Computed properties of PtCo2Ge2 (P4/mbm)

This crystal was derived from PdCo2Ge2 (P4/mbm) by replacing Pd by Pt.

How was it computed?
The geometry is from r2SCAN (VASP, 500 eV cutoff) under symmetry constraints. Values from PBEsol (GPAW), the machine-learned potential MACE-MPA-0 and GAM (VASP) follow a separate relaxation.

Computing times, on virtual CPUs of a shared Intel Xeon server
Method | k-points | One run
r2SCAN (VASP) | 5×5×12 | not given
r2SCAN (GPAW) | 5×5×12 | 94 s on 8 CPUs
PBEsol (GPAW) | 5×5×12 | 2.2 min on 2 CPUs
GAM (VASP) | 5×5×12 | not given
rSCAN (VASP) | 5×5×12 | not given
MACE-MPA-0 | n/a | under 1 s on 1 CPU
PBEsol+DMFT (w2dynamics) | 12×6×6 | not given
One run is the wall time to compute the 10-atom cell from scratch, at fixed geometry with those k-points, plus any analysis of its bands, orbitals and charges, which differs between methods. DMFT's k-points and times are for primitive cells, which can have fewer atoms, and one run covers its bands and all the iterations of its loop.

The properties listed below are for a state with no moment on Co. GAM is a nonseparable gradient functional of the Minnesota family, made for molecules, including those with transition metals. The density of states is a broadened average over interpolated bands, and can be 20% or more from the value at the Fermi level itself.

Where are the atoms?
data_PtCo2Ge2
_symmetry_space_group_name_H-M 'P4/mbm'
_symmetry_Int_Tables_number 127
_cell_length_a 6.816
_cell_length_b 6.816
_cell_length_c 2.745
_cell_angle_alpha 90
_cell_angle_beta 90
_cell_angle_gamma 90
loop_
_atom_site_label
_atom_site_fract_x
_atom_site_fract_y
_atom_site_fract_z
Co1 0.3615 0.1385 0
Ge1 0.155 0.345 0.5
Pt1 0 0 0.5

What does the calculation predict?
Property | Method and value
Formation energy (eV/atom) | r2SCAN gives −0.056, PBEsol gives −0.230, MACE-MPA-0 gives −0.159, GAM gives −0.272
Volume per atom (Å³) | r2SCAN gives 12.75, PBEsol gives 12.68, MACE-MPA-0 gives 13.03, GAM gives 12.73
Bulk modulus (GPa) | MACE-MPA-0 gives 168
Density of states at E_F (states/eV per atom) | r2SCAN gives 0.62, PBEsol gives 0.65, GAM gives 0.71

It has no band gap in r2SCAN, and the states at the Fermi level are mainly Co d. Dynamical mean-field theory (PBEsol+DMFT in w2dynamics; U = 7.3 eV and J = 0.88 eV on Co d) describes the paramagnet at 600 K. Such results depend on U and J. The paramagnet is a Fermi liquid. It has a mass enhancement of 1.4 and no large unscreened d moment.

What is known of its stability?
At 0 K, MACE-MPA-0 finds no imaginary vibration in a supercell of 20 atoms.